Relaxed structures: LaLuO3

Hydrostatic pressure was applied to LaLuO3. The atoms and the lattice relaxed at each pressure.

LaLuO3 (P3m1), at 4 GPa, relaxed in PBE (VASP):
{"group": "P3m1", "cell": {"a": 3.74, "c": 5.884}, "sites": [["La", "1b", "1/3", "2/3", 0.7748], ["Lu", "1a", 0, 0, 0.2654], ["O", "1a", 0, 0, 0.6276], ["O", "1b", "1/3", "2/3", 0.3273], ["O", "1c", "2/3", "1/3", 0.0048]]}

LaLuO3 (P3m1), at 8 GPa, relaxed in PBE (VASP):
{"group": "P3m1", "cell": {"a": 3.719, "c": 5.789}, "sites": [["La", "1b", "1/3", "2/3", 0.7749], ["Lu", "1a", 0, 0, 0.2624], ["O", "1a", 0, 0, 0.6284], ["O", "1b", "1/3", "2/3", 0.3272], ["O", "1c", "2/3", "1/3", 0.0072]]}

LaLuO3 (P3m1), at 16 GPa, relaxed in PBE (VASP):
{"group": "P3m1", "cell": {"a": 3.685, "c": 5.625}, "sites": [["La", "1b", "1/3", "2/3", 0.7758], ["Lu", "1a", 0, 0, 0.2576], ["O", "1a", 0, 0, 0.6299], ["O", "1b", "1/3", "2/3", 0.3263], ["O", "1c", "2/3", "1/3", 0.0104]]}
